Relaxed structures: La4Au3Pb

In La4Au3Pb, a fraction x of the Au atoms was replaced by Pt. Every composition used one cell of 16 atoms with 6 of these sites, and the atoms and the lattice relaxed.

La4PtAu2Pb (Cm), relaxed in PBEsol:
{"group": "Cm", "cell": {"a": 8.326, "b": 9.251, "c": 12.089, "beta": 109.2}, "sites": [["Au", "2a", 0.3542, 0.5, 0.7209], ["Au", "2a", 0.357, 0, 0.2313], ["Au", "4b", 0.2748, 0.254, 0.5512], ["La", "2a", 0.0011, 0, 0.4924], ["La", "2a", 0.4907, 0, 0.9727], ["La", "2a", 0.4951, 0, 0.5055], ["La", "2a", 0.499, 0.5, 0.9975], ["La", "4b", 0.1311, 0.2436, 0.7621], ["La", "4b", 0.1393, 0.2598, 0.2799], ["Pb", "4b", 0.2793, 0.2503, 0.0547], ["Pt", "2a", 0.3619, 0, 0.715], ["Pt", "2a", 0.3759, 0.5, 0.2366]]}

La4Pt2AuPb (Pmm2), relaxed in r2SCAN:
{"group": "Pmm2", "cell": {"a": 4.226, "b": 4.598, "c": 11.534}, "sites": [["Au", "1d", 0.5, 0.5, 0.5503], ["La", "1a", 0, 0, 0.4965], ["La", "1b", 0, 0.5, 0.7588], ["La", "1c", 0.5, 0, 0.9824], ["La", "1d", 0.5, 0.5, 0.2776], ["Pb", "1b", 0, 0.5, 0.0547], ["Pt", "1a", 0, 0, 0.2404], ["Pt", "1c", 0.5, 0, 0.723]]}

La4Pt2AuPb (Pmm2), relaxed in PBEsol:
{"group": "Pmm2", "cell": {"a": 4.169, "b": 4.533, "c": 11.373}, "sites": [["Au", "1b", 0, 0.5, 0.5513], ["La", "1a", 0, 0, 0.9811], ["La", "1b", 0, 0.5, 0.2791], ["La", "1c", 0.5, 0, 0.497], ["La", "1d", 0.5, 0.5, 0.7601], ["Pb", "1d", 0.5, 0.5, 0.0563], ["Pt", "1a", 0, 0, 0.721], ["Pt", "1c", 0.5, 0, 0.238]]}

La8Pt5AuPb2 (Fmm2), relaxed in PBEsol:
{"group": "Fmm2", "cell": {"a": 8.27, "b": 9.104, "c": 22.577}, "sites": [["Au", "4a", 0, 0, 0.4742], ["La", "4a", 0, 0, 0.1065], ["La", "4a", 0, 0, 0.6103], ["La", "8b", 0.25, 0.25, 0.0008], ["La", "8c", 0, 0.2499, 0.759], ["La", "8d", 0.2438, 0, 0.8718], ["Pb", "8d", 0.2484, 0, 0.2218], ["Pt", "4a", 0, 0, 0.9757], ["Pt", "8b", 0.25, 0.25, 0.1318], ["Pt", "8c", 0, 0.2483, 0.3897]]}

La4Pt3Pb (Pmm2), relaxed in r2SCAN:
{"group": "Pmm2", "cell": {"a": 4.173, "b": 4.607, "c": 11.388}, "sites": [["La", "1a", 0, 0, 0.4988], ["La", "1b", 0, 0.5, 0.7514], ["La", "1c", 0.5, 0, 0.9844], ["La", "1d", 0.5, 0.5, 0.2856], ["Pb", "1b", 0, 0.5, 0.0554], ["Pt", "1a", 0, 0, 0.2375], ["Pt", "1c", 0.5, 0, 0.7227], ["Pt", "1d", 0.5, 0.5, 0.5481]]}

La4Pt3Pb (Pmm2), relaxed in PBEsol:
{"group": "Pmm2", "cell": {"a": 4.114, "b": 4.551, "c": 11.226}, "sites": [["La", "1a", 0, 0, 0.9833], ["La", "1b", 0, 0.5, 0.287], ["La", "1c", 0.5, 0, 0.4991], ["La", "1d", 0.5, 0.5, 0.753], ["Pb", "1d", 0.5, 0.5, 0.057], ["Pt", "1a", 0, 0, 0.7207], ["Pt", "1b", 0, 0.5, 0.5491], ["Pt", "1c", 0.5, 0, 0.2346]]}
